Relaxed structures: La3ScO6

The amount of F in La3ScO6 was varied, by putting it in place of one O atom (next to 5 La, 2 O and 1 Sc) in cells of 20 and 10 atoms. In each cell the atoms and the lattice relaxed.

F substituting for O (next to 5 La, 2 O and 1 Sc) in La3ScO6 (Amm2), 8.33% F, spin-polarized, relaxed in r2SCAN (VASP):
{"group": "Imm2", "cell": {"a": 7.806, "b": 9.532, "c": 8.537}, "sites": [["F", "2a", 0, 0, 0.0029], ["La", "2a", 0, 0, 0.2951], ["La", "2b", 0, 0.5, 0.787], ["La", "8e", 0.2476, 0.3009, 0.474], ["O", "2b", 0, 0.5, 0.4908], ["O", "4c", 0.2457, 0, 0.77], ["O", "4d", 0, 0.1541, 0.522], ["O", "4d", 0, 0.3471, 0.0306], ["O", "8e", 0.2462, 0.152, 0.2507], ["Sc", "2a", 0, 0, 0.6861], ["Sc", "2b", 0, 0.5, 0.1942]]}

F substituting for O (next to 5 La, 2 O and 1 Sc) in La3ScO6 (Amm2), 8.33% F, spin-polarized, relaxed in PBEsol (Quantum ESPRESSO):
{"group": "Imm2", "cell": {"a": 7.72, "b": 9.432, "c": 8.494}, "sites": [["F", "2b", 0, 0.5, 0.001], ["La", "2a", 0, 0, 0.7883], ["La", "2b", 0, 0.5, 0.2933], ["La", "8e", 0.2454, 0.1983, 0.4747], ["O", "2a", 0, 0, 0.4936], ["O", "4c", 0.244, 0.5, 0.7706], ["O", "4d", 0, 0.1537, 0.029], ["O", "4d", 0, 0.3473, 0.5221], ["O", "8e", 0.2471, 0.3474, 0.2513], ["Sc", "2a", 0, 0, 0.193], ["Sc", "2b", 0, 0.5, 0.6839]]}

F substituting for O (next to 5 La, 2 O and 1 Sc) in La3ScO6 (Amm2), 16.7% F, spin-polarized, relaxed in r2SCAN (VASP):
10
Lattice="3.837 0 0 0 0.3898 -6.4944 0 6.4974 -0.3372" pbc="T T T"
F 0 6.767 -6.608
O 1.919 2.761 -5.843
La 1.919 5.14 -5.463
La 0 2.018 -4.509
O 0 4.445 -4.119
O 1.919 0.677 -3.777
O 0 2.388 -2.078
Sc 0 4.416 -2.091
O 1.919 4.98 -1.522
La 1.919 1.038 -1.394

F substituting for O (next to 5 La, 2 O and 1 Sc) in La3ScO6 (Amm2), 16.7% F, spin-polarized, relaxed in PBEsol (Quantum ESPRESSO):
10
Lattice="3.8004 0 0 0 0.3742 -6.4338 0 6.4367 -0.3221" pbc="T T T"
F 0 6.687 -6.54
O 1.9 2.733 -5.785
La 1.9 5.091 -5.401
La 0 1.989 -4.465
O 0 4.396 -4.074
O 1.9 0.663 -3.733
O 0 2.361 -2.055
Sc 0 4.364 -2.071
O 1.9 4.93 -1.501
La 1.9 1.029 -1.371
